Relaxed structures: Ga5N2As3

In Ga5N2As3, every Ga atom was replaced by Al or In. Each began in the structure of Ga5N2As3, and the atoms and the lattice relaxed within its symmetry.

Ga5N2As3 (I-4m2), relaxed in r2SCAN+D3(BJ)-ATM (our DFT code):
{"group": "I-4m2", "cell": {"a": 3.703, "c": 25.191}, "sites": [["As", "2d", 0, 0.5, 0.75], ["As", "4f", 0, 0.5, 0.1317], ["Ga", "2a", 0, 0, 0], ["Ga", "4e", 0, 0, 0.1906], ["Ga", "4e", 0, 0, 0.4278], ["N", "4f", 0, 0.5, 0.534]]}

Ga5N2As3 (I-4m2), relaxed in r2SCAN-L (VASP):
{"group": "I-4m2", "cell": {"a": 3.726, "c": 25.4}, "sites": [["As", "2d", 0, 0.5, 0.75], ["As", "4f", 0, 0.5, 0.1318], ["Ga", "2a", 0, 0, 0], ["Ga", "4e", 0, 0, 0.1906], ["Ga", "4e", 0, 0, 0.4275], ["N", "4f", 0, 0.5, 0.5341]]}

Ga5N2As3 (I-4m2), relaxed in HSE06 (our DFT code):
{"group": "I-4m2", "cell": {"a": 3.715, "c": 25.35}, "sites": [["As", "2d", 0, 0.5, 0.75], ["As", "4f", 0, 0.5, 0.1315], ["Ga", "2a", 0, 0, 0], ["Ga", "4e", 0, 0, 0.1905], ["Ga", "4e", 0, 0, 0.4281], ["N", "4f", 0, 0.5, 0.5339]]}

Ga5N2As3 (I-4m2), relaxed in optB88-vdW (CP2K):
{"group": "I-4m2", "cell": {"a": 3.776, "c": 25.796}, "sites": [["As", "2d", 0, 0.5, 0.75], ["As", "4f", 0, 0.5, 0.1318], ["Ga", "2a", 0, 0, 0], ["Ga", "4e", 0, 0, 0.1906], ["Ga", "4e", 0, 0, 0.4276], ["N", "4f", 0, 0.5, 0.5341]]}

Al5N2As3 (I-4m2), relaxed in PBEsol (our DFT code):
{"group": "I-4m2", "cell": {"a": 3.692, "c": 24.572}, "sites": [["Al", "2a", 0, 0, 0], ["Al", "4e", 0, 0, 0.188], ["Al", "4e", 0, 0, 0.4359], ["As", "2d", 0, 0.5, 0.75], ["As", "4f", 0, 0.5, 0.1264], ["N", "4f", 0, 0.5, 0.5287]]}

Al5N2As3 (I-4m2), relaxed in r2SCAN+D3(BJ)-ATM (our DFT code):
{"group": "I-4m2", "cell": {"a": 3.674, "c": 24.617}, "sites": [["Al", "2b", 0, 0, 0.5], ["Al", "4e", 0, 0, 0.0653], ["Al", "4e", 0, 0, 0.3116], ["As", "2c", 0, 0.5, 0.25], ["As", "4f", 0, 0.5, 0.6271], ["N", "4f", 0, 0.5, 0.0295]]}

Al5N2As3 (I-4m2), relaxed in r2SCAN-L (VASP):
{"group": "I-4m2", "cell": {"a": 3.675, "c": 24.811}, "sites": [["Al", "2a", 0, 0, 0], ["Al", "4e", 0, 0, 0.1885], ["Al", "4e", 0, 0, 0.434], ["As", "2d", 0, 0.5, 0.75], ["As", "4f", 0, 0.5, 0.1275], ["N", "4f", 0, 0.5, 0.5301]]}

Al5N2As3 (I-4m2), relaxed in HSE06 (our DFT code):
{"group": "I-4m2", "cell": {"a": 3.685, "c": 24.646}, "sites": [["Al", "2a", 0, 0, 0], ["Al", "4e", 0, 0, 0.1882], ["Al", "4e", 0, 0, 0.4354], ["As", "2d", 0, 0.5, 0.75], ["As", "4f", 0, 0.5, 0.1267], ["N", "4f", 0, 0.5, 0.529]]}

Al5N2As3 (I-4m2), relaxed in optB88-vdW (CP2K):
{"group": "I-4m2", "cell": {"a": 3.712, "c": 24.963}, "sites": [["Al", "2a", 0, 0, 0], ["Al", "4e", 0, 0, 0.1886], ["Al", "4e", 0, 0, 0.4338], ["As", "2d", 0, 0.5, 0.75], ["As", "4f", 0, 0.5, 0.1276], ["N", "4f", 0, 0.5, 0.5299]]}

In5N2As3 (I-4m2), relaxed in PBEsol (our DFT code):
{"group": "I-4m2", "cell": {"a": 4.042, "c": 27.192}, "sites": [["As", "2d", 0, 0.5, 0.75], ["As", "4f", 0, 0.5, 0.1312], ["In", "2a", 0, 0, 0], ["In", "4e", 0, 0, 0.1903], ["In", "4e", 0, 0, 0.4284], ["N", "4f", 0, 0.5, 0.5336]]}

In5N2As3 (I-4m2), relaxed in r2SCAN+D3(BJ)-ATM (our DFT code):
{"group": "I-4m2", "cell": {"a": 4.047, "c": 27.095}, "sites": [["As", "2d", 0, 0.5, 0.75], ["As", "4f", 0, 0.5, 0.1311], ["In", "2a", 0, 0, 0], ["In", "4e", 0, 0, 0.1903], ["In", "4e", 0, 0, 0.4286], ["N", "4f", 0, 0.5, 0.5334]]}

In5N2As3 (I-4m2), relaxed in r2SCAN-L (VASP):
{"group": "I-4m2", "cell": {"a": 4.07, "c": 27.388}, "sites": [["As", "2c", 0, 0.5, 0.25], ["As", "4f", 0, 0.5, 0.6311], ["In", "2b", 0, 0, 0.5], ["In", "4e", 0, 0, 0.0716], ["In", "4e", 0, 0, 0.3097], ["N", "4f", 0, 0.5, 0.0335]]}

In5N2As3 (I-4m2), relaxed in HSE06 (our DFT code):
{"group": "I-4m2", "cell": {"a": 4.044, "c": 27.314}, "sites": [["As", "2d", 0, 0.5, 0.75], ["As", "4f", 0, 0.5, 0.1313], ["In", "2a", 0, 0, 0], ["In", "4e", 0, 0, 0.1904], ["In", "4e", 0, 0, 0.4283], ["N", "4f", 0, 0.5, 0.5337]]}

In5N2As3 (I-4m2), relaxed in optB88-vdW (CP2K):
{"group": "I-4m2", "cell": {"a": 4.11, "c": 27.899}, "sites": [["As", "2d", 0, 0.5, 0.75], ["As", "4f", 0, 0.5, 0.1317], ["In", "2a", 0, 0, 0], ["In", "4e", 0, 0, 0.1906], ["In", "4e", 0, 0, 0.4276], ["N", "4f", 0, 0.5, 0.5342]]}

Al5N2As3 (I-4m2), held on the lattice of Ga5N2As3, relaxed in r2SCAN (our DFT code):
{"group": "I-4m2", "cell": {"a": 3.713, "c": 25.296}, "sites": [["Al", "2a", 0, 0, 0], ["Al", "4e", 0, 0, 0.1887], ["Al", "4e", 0, 0, 0.4335], ["As", "2d", 0, 0.5, 0.75], ["As", "4f", 0, 0.5, 0.1278], ["N", "4f", 0, 0.5, 0.5303]]}

Al5N2As3 (I-4m2), held on the lattice of Ga5N2As3, relaxed in PBEsol (our DFT code):
{"group": "I-4m2", "cell": {"a": 3.711, "c": 25.253}, "sites": [["Al", "2a", 0, 0, 0], ["Al", "4e", 0, 0, 0.1883], ["Al", "4e", 0, 0, 0.4348], ["As", "2d", 0, 0.5, 0.75], ["As", "4f", 0, 0.5, 0.127], ["N", "4f", 0, 0.5, 0.5295]]}

Al5N2As3 (I-4m2), held on the lattice of Ga5N2As3, relaxed in r2SCAN+D3(BJ)-ATM (our DFT code):
{"group": "I-4m2", "cell": {"a": 3.703, "c": 25.185}, "sites": [["Al", "2a", 0, 0, 0], ["Al", "4e", 0, 0, 0.1886], ["Al", "4e", 0, 0, 0.4337], ["As", "2d", 0, 0.5, 0.75], ["As", "4f", 0, 0.5, 0.1277], ["N", "4f", 0, 0.5, 0.5302]]}

Al5N2As3 (I-4m2), held on the lattice of Ga5N2As3, relaxed in r2SCAN-L (VASP):
{"group": "I-4m2", "cell": {"a": 3.727, "c": 25.399}, "sites": [["Al", "2a", 0, 0, 0], ["Al", "4e", 0, 0, 0.1888], ["Al", "4e", 0, 0, 0.4332], ["As", "2d", 0, 0.5, 0.75], ["As", "4f", 0, 0.5, 0.1279], ["N", "4f", 0, 0.5, 0.5304]]}

Al5N2As3 (I-4m2), held on the lattice of Ga5N2As3, relaxed in HSE06 (our DFT code):
{"group": "I-4m2", "cell": {"a": 3.715, "c": 25.349}, "sites": [["Al", "2a", 0, 0, 0], ["Al", "4e", 0, 0, 0.1885], ["Al", "4e", 0, 0, 0.4342], ["As", "2d", 0, 0.5, 0.75], ["As", "4f", 0, 0.5, 0.1273], ["N", "4f", 0, 0.5, 0.5298]]}

Al5N2As3 (I-4m2), held on the lattice of Ga5N2As3, relaxed in optB88-vdW (CP2K):
{"group": "I-4m2", "cell": {"a": 3.775, "c": 25.81}, "sites": [["Al", "2b", 0, 0, 0.5], ["Al", "4e", 0, 0, 0.0676], ["Al", "4e", 0, 0, 0.3111], ["As", "2c", 0, 0.5, 0.25], ["As", "4f", 0, 0.5, 0.6284], ["N", "4f", 0, 0.5, 0.0307]]}
